Relaxed structures: Ga3Al5N8

In Ga3Al5N8, one Ga atom in 6 (site 1 of 3) was replaced by Zn or Ge. All runs used one cell of 32 atoms, in which the atoms and the lattice relaxed.

Ga3Al5N8 (Cm), relaxed in LDA (VASP):
{"group": "Cm", "cell": {"a": 20.855, "b": 3.118, "c": 5.391, "beta": 104.97}, "sites": [["Al", "2a", 0.0006, 0.5, 0.1681], ["Al", "2a", 0.1238, 0, 0.4578], ["Al", "2a", 0.25, 0, 0.9158], ["Al", "2a", 0.3761, 0, 0.7093], ["Al", "2a", 0.4995, 0.5, 0.6654], ["Ga", "2a", 0.1243, 0.5, 0.9561], ["Ga", "2a", 0.2497, 0.5, 0.4186], ["Ga", "2a", 0.375, 0.5, 0.2078], ["N", "2a", 0.028, 0.5, 0.8603], ["N", "2a", 0.0299, 0, 0.3639], ["N", "2a", 0.1531, 0.5, 0.3262], ["N", "2a", 0.1563, 0, 0.8162], ["N", "2a", 0.2786, 0.5, 0.1066], ["N", "2a", 0.2823, 0, 0.6217], ["N", "2a", 0.4057, 0.5, 0.5776], ["N", "2a", 0.407, 0, 0.0686]]}

Zn substituting for Ga (site 1 of 3) in Ga3Al5N8 (Cm), 1 in 6, relaxed in LDA (VASP):
32
Lattice="-1.4051 -3.1135 5.203 -1.4046 3.1122 5.2024 -9.0703 1.5562 -5.2405" pbc="T T T"
N -6.496 1.551 -2.644
N -9.415 1.557 -1.616
Al -7.588 1.555 -1.123
Al -10.218 -0.002 -0.9
Al -10.222 3.114 -0.902
N -4.484 1.556 -0.316
N -7.241 0 -0.134
N -7.236 3.112 -0.129
Ga -5.368 0 0.404
N -10.147 0.002 0.989
N -10.153 3.109 0.986
N -2.269 0 1.177
Ga -8.272 0 1.497
Ga -8.284 3.111 1.494
Al -0.475 0.001 1.733
N -5.321 -0.002 2.309
N -5.267 3.112 2.326
N -7.897 1.561 2.56
Zn -3.415 -0.001 2.799
Al -6.066 -1.553 3.015
Al -6.063 1.551 3.016
N -10.815 1.554 3.585
N -2.975 -1.59 3.898
N -2.977 1.59 3.896
Al -8.99 1.556 4.08
N -5.888 1.555 4.887
Al -4.077 -1.555 5.417
Al -4.076 1.553 5.418
Ga -6.77 -0.001 5.602
N -3.703 -0.001 6.417
Al -1.877 -0.002 6.94
Ga -4.794 0 8.007

Ge substituting for Ga (site 1 of 3) in Ga3Al5N8 (Cm), 1 in 6, relaxed in LDA (VASP):
32
Lattice="-1.4137 -3.1267 5.224 -1.4135 3.1261 5.2236 -9.0645 1.5632 -5.2448" pbc="T T T"
Al -9.522 1.564 -3.519
N -6.502 1.559 -2.64
N -9.437 1.564 -1.616
Al -7.602 1.564 -1.116
Al -10.215 -0.013 -0.88
Al -10.219 3.139 -0.883
N -4.476 1.562 -0.306
N -7.251 0.002 -0.122
N -7.245 3.125 -0.119
Ga -5.375 0 0.396
N -10.156 0.007 1.008
N -10.161 3.118 1.004
N -2.288 0 1.201
Ga -8.276 0.006 1.522
Ga -8.286 3.121 1.516
Al -10.948 1.562 1.724
N -5.301 -0.002 2.344
N -5.277 3.127 2.345
N -7.899 1.568 2.591
Ge -3.389 -0.002 2.821
Al -6.089 -1.574 3.046
Al -6.079 1.573 3.05
N -10.828 1.561 3.611
N -2.995 -1.566 3.894
N -2.999 1.566 3.891
Al -9 1.563 4.11
N -5.888 1.563 4.921
Al -4.071 -1.56 5.44
Al -4.07 1.56 5.441
Ga -6.78 -0.001 5.632
N -3.712 -0.001 6.443
Ga -4.806 0.001 8.042
